Relaxed structures: CH4N2Te

In CH4N2Te, every N atom was replaced by P, As, Sb or Bi. Each began in the structure of CH4N2Te, and the atoms and the lattice relaxed within its symmetry.

CH4N2Te (P21/c), relaxed in rVV10:
{"group": "P2_1/c", "cell": {"a": 4.566, "b": 7.68, "c": 13.439, "beta": 100.53}, "sites": [["C", "4e", 0.1123, 0.2108, 0.1044], ["H", "4e", 0.292, 0.5608, 0.0757], ["H", "4e", 0.3032, 0.7258, 0.614], ["H", "4e", 0.4214, 0.1331, 0.3366], ["H", "4e", 0.4496, 0.197, 0.4583], ["N", "4e", 0.1865, 0.1785, 0.5535], ["N", "4e", 0.4285, 0.6679, 0.0981], ["Te", "4e", 0.0094, 0.5169, 0.3077]]}

CH4N2Te (P21/c), relaxed in HSE06+D3(BJ):
{"group": "P2_1/c", "cell": {"a": 4.545, "b": 7.644, "c": 13.389, "beta": 100.36}, "sites": [["C", "4e", 0.1184, 0.2115, 0.1039], ["H", "4e", 0.2963, 0.5623, 0.078], ["H", "4e", 0.3059, 0.7257, 0.6159], ["H", "4e", 0.42, 0.1348, 0.3353], ["H", "4e", 0.4488, 0.198, 0.4561], ["N", "4e", 0.1915, 0.178, 0.5538], ["N", "4e", 0.4309, 0.6689, 0.1001], ["Te", "4e", 0.0036, 0.5198, 0.3091]]}

CH4As2Te (P21/c), relaxed in r2SCAN+D3(BJ):
{"group": "P2_1/c", "cell": {"a": 4.316, "b": 8.828, "c": 16.619, "beta": 101.49}, "sites": [["As", "4e", 0.2705, 0.6173, 0.5672], ["As", "4e", 0.2905, 0.0704, 0.6024], ["C", "4e", 0.1421, 0.1945, 0.661], ["H", "4e", 0.0187, 0.7379, 0.5638], ["H", "4e", 0.2683, 0.0668, 0.2641], ["H", "4e", 0.3839, 0.6852, 0.4943], ["H", "4e", 0.491, 0.208, 0.8721], ["Te", "4e", 0.0698, 0.6589, 0.2735]]}

CH4As2Te (P21/c), relaxed in HSE06+D3(BJ):
{"group": "P2_1/c", "cell": {"a": 4.224, "b": 8.569, "c": 16.339, "beta": 101.5}, "sites": [["As", "4e", 0.2702, 0.6167, 0.5679], ["As", "4e", 0.2976, 0.0727, 0.5994], ["C", "4e", 0.1437, 0.1967, 0.6598], ["H", "4e", 0.0183, 0.7436, 0.5648], ["H", "4e", 0.2773, 0.0615, 0.2663], ["H", "4e", 0.391, 0.6856, 0.4942], ["H", "4e", 0.4815, 0.2062, 0.8694], ["Te", "4e", 0.0699, 0.6535, 0.2725]]}
